Relaxed structures: In5As4Sb

A uniaxial stress strained In5As4Sb along [001]. Positive strain is tensile. The atoms and the rest of the lattice relaxed, so that the only stress is the imposed one.

In5As4Sb (I-4m2), relaxed in SOGGA (VASP):
{"group": "I-4m2", "cell": {"a": 4.361, "c": 30.65}, "sites": [["As", "4e", 0, 0, 0.2015], ["As", "4e", 0, 0, 0.3956], ["In", "2c", 0, 0.5, 0.25], ["In", "4f", 0, 0.5, 0.0557], ["In", "4f", 0, 0.5, 0.653], ["Sb", "2a", 0, 0, 0]]}

In5As4Sb (I-4m2), relaxed in HISS+SOC (our DFT code):
{"group": "I-4m2", "cell": {"a": 4.348, "c": 30.753}, "sites": [["As", "4e", 0, 0, 0.2014], ["As", "4e", 0, 0, 0.3957], ["In", "2c", 0, 0.5, 0.25], ["In", "4f", 0, 0.5, 0.0556], ["In", "4f", 0, 0.5, 0.6529], ["Sb", "2a", 0, 0, 0]]}

In5As4Sb (I-4m2), relaxed in WC (SIESTA):
{"group": "I-4m2", "cell": {"a": 4.392, "c": 30.884}, "sites": [["As", "4e", 0, 0, 0.2014], ["As", "4e", 0, 0, 0.3957], ["In", "2c", 0, 0.5, 0.25], ["In", "4f", 0, 0.5, 0.0556], ["In", "4f", 0, 0.5, 0.6529], ["Sb", "2a", 0, 0, 0]]}

In5As4Sb (I-4m2), +0.8% uniaxial strain along [001], relaxed in r2SCAN (our DFT code):
{"group": "I-4m2", "cell": {"a": 4.378, "c": 31.165}, "sites": [["As", "4e", 0, 0, 0.2015], ["As", "4e", 0, 0, 0.3956], ["In", "2c", 0, 0.5, 0.25], ["In", "4f", 0, 0.5, 0.0557], ["In", "4f", 0, 0.5, 0.653], ["Sb", "2a", 0, 0, 0]]}

In5As4Sb (I-4m2), +0.8% uniaxial strain along [001], relaxed in PBEsol (our DFT code):
{"group": "I-4m2", "cell": {"a": 4.362, "c": 30.999}, "sites": [["As", "4e", 0, 0, 0.2015], ["As", "4e", 0, 0, 0.3957], ["In", "2c", 0, 0.5, 0.25], ["In", "4f", 0, 0.5, 0.0556], ["In", "4f", 0, 0.5, 0.6529], ["Sb", "2a", 0, 0, 0]]}

In5As4Sb (I-4m2), +0.8% uniaxial strain along [001], relaxed in SOGGA (VASP):
{"group": "I-4m2", "cell": {"a": 4.349, "c": 30.892}, "sites": [["As", "4e", 0, 0, 0.2015], ["As", "4e", 0, 0, 0.3957], ["In", "2c", 0, 0.5, 0.25], ["In", "4f", 0, 0.5, 0.0557], ["In", "4f", 0, 0.5, 0.653], ["Sb", "2a", 0, 0, 0]]}

In5As4Sb (I-4m2), +0.8% uniaxial strain along [001], relaxed in HISS+SOC (our DFT code):
{"group": "I-4m2", "cell": {"a": 4.336, "c": 31.0}, "sites": [["As", "4e", 0, 0, 0.2014], ["As", "4e", 0, 0, 0.3958], ["In", "2c", 0, 0.5, 0.25], ["In", "4f", 0, 0.5, 0.0555], ["In", "4f", 0, 0.5, 0.6529], ["Sb", "2a", 0, 0, 0]]}

In5As4Sb (I-4m2), +0.8% uniaxial strain along [001], relaxed in WC (SIESTA):
{"group": "I-4m2", "cell": {"a": 4.38, "c": 31.13}, "sites": [["As", "4e", 0, 0, 0.2014], ["As", "4e", 0, 0, 0.3958], ["In", "2c", 0, 0.5, 0.25], ["In", "4f", 0, 0.5, 0.0555], ["In", "4f", 0, 0.5, 0.6529], ["Sb", "2a", 0, 0, 0]]}

In5As4Sb (I-4m2), +1.6% uniaxial strain along [001], relaxed in r2SCAN (our DFT code):
{"group": "I-4m2", "cell": {"a": 4.366, "c": 31.413}, "sites": [["As", "4e", 0, 0, 0.2015], ["As", "4e", 0, 0, 0.3957], ["In", "2c", 0, 0.5, 0.25], ["In", "4f", 0, 0.5, 0.0556], ["In", "4f", 0, 0.5, 0.653], ["Sb", "2a", 0, 0, 0]]}

In5As4Sb (I-4m2), +1.6% uniaxial strain along [001], relaxed in PBEsol (our DFT code):
{"group": "I-4m2", "cell": {"a": 4.35, "c": 31.245}, "sites": [["As", "4e", 0, 0, 0.2014], ["As", "4e", 0, 0, 0.3958], ["In", "2c", 0, 0.5, 0.25], ["In", "4f", 0, 0.5, 0.0556], ["In", "4f", 0, 0.5, 0.6529], ["Sb", "2a", 0, 0, 0]]}

In5As4Sb (I-4m2), +1.6% uniaxial strain along [001], relaxed in SOGGA (VASP):
{"group": "I-4m2", "cell": {"a": 4.336, "c": 31.138}, "sites": [["As", "4e", 0, 0, 0.2014], ["As", "4e", 0, 0, 0.3957], ["In", "2c", 0, 0.5, 0.25], ["In", "4f", 0, 0.5, 0.0556], ["In", "4f", 0, 0.5, 0.6529], ["Sb", "2a", 0, 0, 0]]}

In5As4Sb (I-4m2), +1.6% uniaxial strain along [001], relaxed in HISS+SOC (our DFT code):
{"group": "I-4m2", "cell": {"a": 4.323, "c": 31.246}, "sites": [["As", "4e", 0, 0, 0.2014], ["As", "4e", 0, 0, 0.3958], ["In", "2c", 0, 0.5, 0.25], ["In", "4f", 0, 0.5, 0.0554], ["In", "4f", 0, 0.5, 0.6528], ["Sb", "2a", 0, 0, 0]]}

In5As4Sb (I-4m2), +1.6% uniaxial strain along [001], relaxed in WC (SIESTA):
{"group": "I-4m2", "cell": {"a": 4.368, "c": 31.377}, "sites": [["As", "4e", 0, 0, 0.2014], ["As", "4e", 0, 0, 0.3958], ["In", "2c", 0, 0.5, 0.25], ["In", "4f", 0, 0.5, 0.0555], ["In", "4f", 0, 0.5, 0.6529], ["Sb", "2a", 0, 0, 0]]}

In5As4Sb (I-4m2), +2.4% uniaxial strain along [001], relaxed in r2SCAN (our DFT code):
{"group": "I-4m2", "cell": {"a": 4.354, "c": 31.66}, "sites": [["As", "4e", 0, 0, 0.2014], ["As", "4e", 0, 0, 0.3957], ["In", "2c", 0, 0.5, 0.25], ["In", "4f", 0, 0.5, 0.0556], ["In", "4f", 0, 0.5, 0.6529], ["Sb", "2a", 0, 0, 0]]}

In5As4Sb (I-4m2), +2.4% uniaxial strain along [001], relaxed in PBEsol (our DFT code):
{"group": "I-4m2", "cell": {"a": 4.338, "c": 31.491}, "sites": [["As", "4e", 0, 0, 0.2014], ["As", "4e", 0, 0, 0.3958], ["In", "2c", 0, 0.5, 0.25], ["In", "4f", 0, 0.5, 0.0555], ["In", "4f", 0, 0.5, 0.6529], ["Sb", "2a", 0, 0, 0]]}

In5As4Sb (I-4m2), +2.4% uniaxial strain along [001], relaxed in SOGGA (VASP):
{"group": "I-4m2", "cell": {"a": 4.324, "c": 31.383}, "sites": [["As", "4e", 0, 0, 0.2014], ["As", "4e", 0, 0, 0.3958], ["In", "2c", 0, 0.5, 0.25], ["In", "4f", 0, 0.5, 0.0556], ["In", "4f", 0, 0.5, 0.6529], ["Sb", "2a", 0, 0, 0]]}

In5As4Sb (I-4m2), +2.4% uniaxial strain along [001], relaxed in HISS+SOC (our DFT code):
{"group": "I-4m2", "cell": {"a": 4.312, "c": 31.492}, "sites": [["As", "4e", 0, 0, 0.2014], ["As", "4e", 0, 0, 0.3959], ["In", "2c", 0, 0.5, 0.25], ["In", "4f", 0, 0.5, 0.0554], ["In", "4f", 0, 0.5, 0.6528], ["Sb", "2a", 0, 0, 0]]}

In5As4Sb (I-4m2), +2.4% uniaxial strain along [001], relaxed in WC (SIESTA):
{"group": "I-4m2", "cell": {"a": 4.357, "c": 31.624}, "sites": [["As", "4e", 0, 0, 0.2014], ["As", "4e", 0, 0, 0.3959], ["In", "2c", 0, 0.5, 0.25], ["In", "4f", 0, 0.5, 0.0554], ["In", "4f", 0, 0.5, 0.6528], ["Sb", "2a", 0, 0, 0]]}

In5As4Sb (I-4m2), +2.4% uniaxial strain along [001], other dimensions held, relaxed in r2SCAN (our DFT code):
{"group": "I-4m2", "cell": {"a": 4.39, "c": 31.66}, "sites": [["As", "4e", 0, 0, 0.2015], ["As", "4e", 0, 0, 0.3957], ["In", "2c", 0, 0.5, 0.25], ["In", "4f", 0, 0.5, 0.0556], ["In", "4f", 0, 0.5, 0.6529], ["Sb", "2a", 0, 0, 0]]}

In5As4Sb (I-4m2), +2.4% uniaxial strain along [001], other dimensions held, relaxed in PBEsol (our DFT code):
{"group": "I-4m2", "cell": {"a": 4.374, "c": 31.491}, "sites": [["As", "4e", 0, 0, 0.2014], ["As", "4e", 0, 0, 0.3958], ["In", "2c", 0, 0.5, 0.25], ["In", "4f", 0, 0.5, 0.0555], ["In", "4f", 0, 0.5, 0.6529], ["Sb", "2a", 0, 0, 0]]}

In5As4Sb (I-4m2), +2.4% uniaxial strain along [001], other dimensions held, relaxed in SOGGA (VASP):
{"group": "I-4m2", "cell": {"a": 4.361, "c": 31.383}, "sites": [["As", "4e", 0, 0, 0.2014], ["As", "4e", 0, 0, 0.3958], ["In", "2c", 0, 0.5, 0.25], ["In", "4f", 0, 0.5, 0.0556], ["In", "4f", 0, 0.5, 0.6529], ["Sb", "2a", 0, 0, 0]]}

In5As4Sb (I-4m2), +2.4% uniaxial strain along [001], other dimensions held, relaxed in HISS+SOC (our DFT code):
{"group": "I-4m2", "cell": {"a": 4.348, "c": 31.492}, "sites": [["As", "4e", 0, 0, 0.2014], ["As", "4e", 0, 0, 0.3959], ["In", "2c", 0, 0.5, 0.25], ["In", "4f", 0, 0.5, 0.0554], ["In", "4f", 0, 0.5, 0.6528], ["Sb", "2a", 0, 0, 0]]}

In5As4Sb (I-4m2), +2.4% uniaxial strain along [001], other dimensions held, relaxed in WC (SIESTA):
{"group": "I-4m2", "cell": {"a": 4.392, "c": 31.624}, "sites": [["As", "4e", 0, 0, 0.2014], ["As", "4e", 0, 0, 0.3958], ["In", "2c", 0, 0.5, 0.25], ["In", "4f", 0, 0.5, 0.0555], ["In", "4f", 0, 0.5, 0.6528], ["Sb", "2a", 0, 0, 0]]}
